Crystal record: Ti2Ru3PtAl2 (P4/mmm)

This crystal was modelled from Ti2Ru3IrAl2 (P4/mmm; itself made from RuAl by substitution) by replacing Ir by Pt.

We optimised the atoms and lattice with plane-wave r2SCAN in our DFT code, keeping the symmetry. For comparison we relaxed it with the hybrid HSE06 (our DFT code) and PBEsol (our DFT code).

Computing times, on virtual CPUs of a shared Intel Xeon server
Method | k-points | One run
r2SCAN (our DFT code) | 13×13×3 | 64 s on 1 CPU
PBEsol (our DFT code) | 13×13×3 | 30 s on 1 CPU
OFR2 (VASP) | 13×13×3 | not given
r2SCAN+SOC (our DFT code) | 13×13×3 | 2.2 min on 4 CPUs
HSE06 (our DFT code) | 11×11×3 | 52 s on 6 CPUs
HSE12s+SOC (our DFT code) | 11×11×3 | 2.6 min on 16 CPUs
One run is the wall time to compute the 8-atom cell from scratch, at fixed geometry with those k-points, plus any analysis of its bands, orbitals and charges, which differs between methods.

The resistivity is only the part that phonons cause in a perfect, ordered crystal, by the Boltzmann equation with harmonic phonons and no thermal expansion. In tests, half of 74 compounds measured 1.1 to 2 times r2SCAN's value, or 1.2 to 2.1 times PBEsol's, in part from their defects. A quarter measured more, carbides often several times as much, and a few about a third less than was computed. Spin-orbit coupling is left out, and can matter with Pt: in tests with Ta, W, Re, Ir and Pt, leaving it out put the resistivity 4 to 36% low. The mean over directions is the inverse of the mean conductivity, and is near a polycrystal's value. HSE06 tends to make a metal's bands too wide and its moments too large, so a GGA is often nearer to measurement.

{"space_group": "P4/mmm (No. 123)", "abc_angstrom": [3.058, 3.058, 12.045], "angles": [90, 90, 90], "sites": [["Al", "2g", 0, 0, 0.1293], ["Ti", "2g", 0, 0, 0.3716], ["Ru", "2h", 0.5, 0.5, 0.2473], ["Ru", "1d", 0.5, 0.5, 0.5], ["Pt", "1c", 0.5, 0.5, 0]]}

Property | r2SCAN | HSE06 | PBEsol
Formation energy (eV/atom) | −0.934 | −1.096 | −0.844
Volume per atom (Å³) | 14.08 | 13.95 | 13.90
Resistivity from phonons at 300 K (mean over directions), in μΩ cm | 19.7 | n/a | 21.3
Bulk modulus (GPa) | n/a | n/a | 225

It has no band gap in r2SCAN. It has none in HSE06 or HSE12s+SOC either.

At 0 K, r2SCAN finds no imaginary vibration in a supercell of 256 atoms.